Magnetic moments of MnZn2O3 (Immm)

The starting structure is that of Cu2CoO3 (Pmmn), with Co replaced by Mn, and Cu replaced by Zn.

Method
VASP relaxed the atoms and the lattice in PBE+U, with PBE PAW potentials (O, Mn_pv, Zn), a 520 eV cutoff, Gaussian smearing of 0.05 eV, U = 3.9 eV on Mn d and 5×5×3 k-points along the computed cell's own vectors. r2SCAN was run once at that geometry, with no U, from the same starting spins. The spins are collinear and spin–orbit coupling is left out, so no moment has an orbital part. An atom's moment is the part within a sphere round it, so the atoms' moments needn't add up to the cell's. In a test, such moments on V to Ni lay typically 0.2 to 0.4 μB from measured ordered moments. In a test, a search of spin orders like the one below ended with antiparallel spins for three in four known antiferromagnets, and with parallel ones for seven in eight ferromagnets.

Computing times, on virtual CPUs of a shared Intel Xeon server
Method | k-points | Work | Runs | Total CPU time
PBE+U (VASP) | 5×5×3 | 1 cell of 24 atoms, relaxed | 8 | 2.7 h
r2SCAN (VASP) | 5×5×3 | 1 cell of 24 atoms, fixed geometry | 1 | 63 min
A total includes any relaxation, mostly from another method's geometry, and further runs for band edges, spin states, other properties or references, whose cells and meshes can differ.

The PBE+U formation energy is against the pure elements, each relaxed by the same method but with no U on Mn. It includes the fitted corrections of Wang et al. (2021) that the Materials Project uses: −0.687 eV for each O and −1.668 eV for each Mn. In a test on known compounds, such values lay typically 0.05 eV per atom from measured enthalpies, and over 0.18 in one case of ten. It doesn't show whether the crystal is stable against other compounds.

Results
Net spin moment of the 24-atom cell: PBE+U gives 0.00 μB, r2SCAN gives 0.00 μB
Formation energy: PBE+U gives −1.744 eV/atom
Volume: PBE+U gives 10.60 Å³ per atom

In PBE+U the state given has antiparallel spins that cancel, and a gap at the computed k-points. Its spins started with sizes of 5 μB on Mn. The cell was doubled to hold this order. The crystal was first relaxed from a start with parallel spins, and two other patterns of signs were then tried at that geometry. The lower lay 29 meV per atom of Mn below the first state, so it was relaxed in its turn and is the one given. The first had parallel spins, with a net moment of 20.00 μB for this cell. An order that wasn't tried may lie lower. The relaxation kept the symmetry of the atoms and their starting spins. Any distortions of under 0.02 Å were then averaged out. The crystal started in the space group Pmmn and ended in Immm. That change may belong to this one state at 0 K, and need not be seen in a sample.

Structure
The crystal is orthorhombic (Immm). Its 24-atom cell in extended XYZ format, in Å:
24
Lattice="4.418 0 3.0948 4.418 0 -3.0948 0 9.3026 0" pbc="T T T"
O 4.418 1.605 -2.321
O 4.418 7.698 -2.321
O 6.627 3.046 -0.774
O 6.627 6.256 -0.774
O 6.627 0 -0.774
O 4.418 4.651 -2.321
O 4.418 1.605 0.774
O 4.418 7.698 0.774
O 2.209 3.046 -0.774
O 2.209 6.256 -0.774
O 2.209 0 -0.774
O 4.418 4.651 0.774
Mn 2.209 4.651 0.774
Mn 4.418 0 -0.774
Mn 6.627 4.651 0.774
Mn 4.418 0 2.321
Zn 4.418 6.215 -0.774
Zn 4.418 3.088 -0.774
Zn 2.209 7.739 0.774
Zn 2.209 1.564 0.774
Zn 4.418 6.215 2.321
Zn 4.418 3.088 2.321
Zn 6.627 7.739 0.774
Zn 6.627 1.564 0.774

Spin moments in μB, in the same order of atoms:
PBE+U: 0.00 0.00 0.00 0.00 0.00 0.00 0.00 0.00 0.00 0.00 0.00 0.00 4.59 4.59 −4.59 −4.59 −0.01 −0.01 −0.01 −0.01 0.01 0.01 0.01 0.01
r2SCAN: 0.00 0.00 0.00 0.00 0.00 0.00 0.00 0.00 0.00 0.00 0.00 0.00 4.50 4.50 −4.50 −4.50 −0.01 −0.01 −0.01 −0.01 0.01 0.01 0.01 0.01